Relaxed structures: Ti5Ru

Films of Ti5Ru with (10-10) faces were cut to different thicknesses. Each has the bulk's composition, and bare surfaces. The in-plane lattice was held at the bulk's, and all atoms relaxed.

Ti5Ru (P63/mmc), relaxed in PBEsol:
{"group": "P6_3/mmc", "cell": {"a": 5.417, "c": 7.663}, "sites": [["Ru", "2a", 0, 0, 0], ["Ti", "4f", "1/3", "2/3", 0.0694], ["Ti", "6h", 0.1711, 0.3422, 0.75]]}

The (10-10) surface of Ti5Ru (P63/mmc), 4.7 Å film, relaxed in r2SCAN:
12
Lattice="5.4849 0 0 0 7.6975 0 0 0 16.2108" pbc="T T F"
Ti 2.742 1.924 6.52
Ti 0 0.634 6.925
Ti 0 3.214 6.925
Ti 1.321 5.773 7.277
Ti 4.164 5.773 7.277
Ru 2.742 0 8.105
Ru 2.742 3.849 8.105
Ti 1.321 1.924 8.934
Ti 4.164 1.924 8.934
Ti 0 4.483 9.285
Ti 0 7.063 9.285
Ti 2.742 5.773 9.691

The (10-10) surface of Ti5Ru (P63/mmc), 4.7 Å film, relaxed in PBEsol:
12
Lattice="5.4168 0 0 0 7.6629 0 0 0 16.2108" pbc="T T F"
Ti 2.708 1.916 6.557
Ti 0 0.633 6.966
Ti 0 3.199 6.966
Ti 1.309 5.747 7.238
Ti 4.108 5.747 7.238
Ru 2.708 0 8.105
Ru 2.708 3.831 8.105
Ti 1.309 1.916 8.973
Ti 4.108 1.916 8.973
Ti 0 4.464 9.245
Ti 0 7.03 9.245
Ti 2.708 5.747 9.654

The (10-10) surface of Ti5Ru (P63/mmc), 9.4 Å film, relaxed in r2SCAN:
24
Lattice="5.4849 0 0 0 7.6975 0 0 0 20.9025" pbc="T T F"
Ti 2.742 1.924 6.468
Ti 0 0.631 6.878
Ti 0 3.218 6.878
Ti 1.266 5.773 7.251
Ti 4.219 5.773 7.251
Ru 2.742 0.014 8.006
Ru 2.742 3.835 8.006
Ti 1.363 1.924 8.983
Ti 4.122 1.924 8.983
Ti 0 4.383 9.548
Ti 0 7.163 9.548
Ti 2.742 5.773 9.617
Ti 0 1.924 11.286
Ti 2.742 0.534 11.354
Ti 2.742 3.315 11.354
Ti 1.38 5.773 11.919
Ti 4.105 5.773 11.919
Ru 0 3.863 12.896
Ru 0 7.683 12.896
Ti 1.476 1.924 13.651
Ti 4.009 1.924 13.651
Ti 2.742 4.48 14.024
Ti 2.742 7.066 14.024
Ti 0 5.773 14.435

The (10-10) surface of Ti5Ru (P63/mmc), 9.4 Å film, relaxed in PBEsol:
24
Lattice="5.4168 0 0 0 7.6629 0 0 0 20.9025" pbc="T T F"
Ti 2.708 1.916 6.518
Ti 0 0.619 6.932
Ti 0 3.213 6.932
Ti 1.259 5.747 7.269
Ti 4.158 5.747 7.269
Ru 2.708 0.013 8.051
Ru 2.708 3.818 8.051
Ti 1.344 1.916 9.005
Ti 4.072 1.916 9.005
Ti 0 4.361 9.556
Ti 2.708 5.747 9.624
Ti 0 7.133 9.556
Ti 2.708 0.529 11.346
Ti 0 1.916 11.278
Ti 2.708 3.302 11.346
Ti 1.364 5.747 11.897
Ti 4.053 5.747 11.897
Ru 0 3.845 12.852
Ru 0 7.65 12.852
Ti 1.449 1.916 13.634
Ti 3.967 1.916 13.634
Ti 2.708 4.45 13.971
Ti 2.708 7.044 13.971
Ti 0 5.747 14.385

The (10-10) surface of Ti5Ru (P63/mmc), 14.1 Å film, relaxed in r2SCAN:
36
Lattice="5.4849 0 0 0 7.6975 0 0 0 25.5942" pbc="T T F"
Ti 2.742 1.924 6.425
Ti 0 0.622 6.838
Ti 0 3.227 6.838
Ti 1.269 5.773 7.232
Ti 4.216 5.773 7.232
Ru 2.742 0.005 7.976
Ru 2.742 3.844 7.976
Ti 1.359 1.924 8.926
Ti 4.126 1.924 8.926
Ti 0 4.377 9.546
Ti 0 7.169 9.546
Ti 2.742 5.773 9.615
Ti 0 1.924 11.233
Ti 2.742 0.541 11.257
Ti 2.742 3.307 11.257
Ti 1.39 5.773 11.9
Ti 4.095 5.773 11.9
Ru 0 0 12.797
Ru 0 3.849 12.797
Ti 1.39 1.924 13.694
Ti 4.095 1.924 13.694
Ti 2.742 4.39 14.337
Ti 2.742 7.156 14.337
Ti 0 5.773 14.361
Ti 0 0.529 16.048
Ti 2.742 1.924 15.979
Ti 0 3.32 16.048
Ti 1.359 5.773 16.669
Ti 4.126 5.773 16.669
Ru 2.742 3.853 17.619
Ru 2.742 7.693 17.619
Ti 1.269 1.924 18.362
Ti 4.216 1.924 18.362
Ti 0 4.471 18.757
Ti 0 7.076 18.757
Ti 2.742 5.773 19.169

The (10-10) surface of Ti5Ru (P63/mmc), 14.1 Å film, relaxed in PBEsol:
36
Lattice="5.4168 0 0 0 7.6629 0 0 0 25.5942" pbc="T T F"
Ti 2.708 1.916 6.507
Ti 0 0.61 6.921
Ti 0 3.221 6.921
Ti 1.261 5.747 7.279
Ti 4.156 5.747 7.279
Ru 2.708 0.004 8.051
Ru 2.708 3.828 8.051
Ti 1.343 1.916 8.978
Ti 4.074 1.916 8.978
Ti 0 4.359 9.583
Ti 0 7.136 9.583
Ti 2.708 5.747 9.654
Ti 0 1.916 11.247
Ti 2.708 0.53 11.276
Ti 2.708 3.301 11.276
Ti 1.377 5.747 11.926
Ti 4.04 5.747 11.926
Ru 0 0 12.797
Ru 0 3.831 12.797
Ti 1.377 1.916 13.669
Ti 4.04 1.916 13.669
Ti 2.708 4.362 14.319
Ti 0 5.747 14.347
Ti 2.708 7.133 14.319
Ti 2.708 1.916 15.941
Ti 0 0.527 16.012
Ti 0 3.304 16.012
Ti 1.343 5.747 16.617
Ti 4.074 5.747 16.617
Ru 2.708 3.835 17.544
Ru 2.708 7.659 17.544
Ti 1.261 1.916 18.315
Ti 4.156 1.916 18.315
Ti 0 4.442 18.673
Ti 0 7.053 18.673
Ti 2.708 5.747 19.087
